Relaxed structures: Sc3Hf3MnBi2

One point defect at a time was put into Sc3Hf3MnBi2: Hf vacancy; Bi vacancy. The perfect cell has 27 atoms. Its lattice was held, and the atoms relaxed.

Sc3Hf3MnBi2 (P-62m), spin-polarized, relaxed in PBEsol:
{"group": "P-62m", "cell": {"a": 7.725, "c": 3.793}, "sites": [["Bi", "2d", "1/3", "2/3", 0.5], ["Hf", "3g", 0, 0.228, 0.5], ["Mn", "1a", 0, 0, 0], ["Sc", "3f", 0, 0.6143, 0]]}

A neutral Hf vacancy in Sc3Hf3MnBi2 (P-62m), 27-atom cell, spin-polarized, relaxed in PBEsol:
26
Lattice="3.8628 6.6905 -3.7933 3.8628 -6.6905 -3.7933 -7.7255 0 -3.7933" pbc="T T T"
Hf -1.726 0 -9.355
Sc -1.393 -2.6 -7.613
Mn 0.092 0 -7.597
Sc 2.962 0 -7.615
Sc -1.393 2.6 -7.613
Hf -2.964 -5.222 -5.914
Hf -2.964 5.222 -5.914
Hf -1.716 0 -5.824
Bi -0.028 -4.434 -5.662
Bi -3.805 -2.274 -5.737
Bi 3.846 -2.225 -5.661
Bi 3.846 2.225 -5.661
Bi -3.805 2.274 -5.737
Bi -0.028 4.434 -5.662
Hf 0.86 -1.483 -5.507
Hf 0.86 1.483 -5.507
Sc -4.578 0 -3.862
Sc 2.315 -4.218 -3.827
Sc 2.315 4.218 -3.827
Sc -1.529 -2.489 -3.733
Mn -0.183 0 -3.661
Sc 2.982 0 -3.696
Sc -1.529 2.489 -3.733
Hf 0.931 -1.486 -1.855
Hf 0.931 1.486 -1.855
Mn -0.264 0 -0.139

A neutral Bi vacancy in Sc3Hf3MnBi2 (P-62m), 27-atom cell, spin-polarized, relaxed in PBEsol:
{"group": "R3", "cell": {"a": 13.381, "c": 11.38}, "sites": [["Bi", "3a", 0, 0, 0.4954], ["Bi", "3a", 0, 0, 0.8376], ["Bi", "9b", 0.002, 0.3344, 0.5002], ["Hf", "9b", 0.15, 0.7407, 0.4986], ["Hf", "9b", 0.1517, 0.7433, 0.1679], ["Hf", "9b", 0.1548, 0.7418, 0.8334], ["Mn", "9b", 0.0022, 0.6625, 0.6667], ["Sc", "9b", 0.0744, 0.2038, 0.3324], ["Sc", "9b", 0.0759, 0.2047, 0.0018], ["Sc", "9b", 0.0762, 0.205, 0.6658]]}
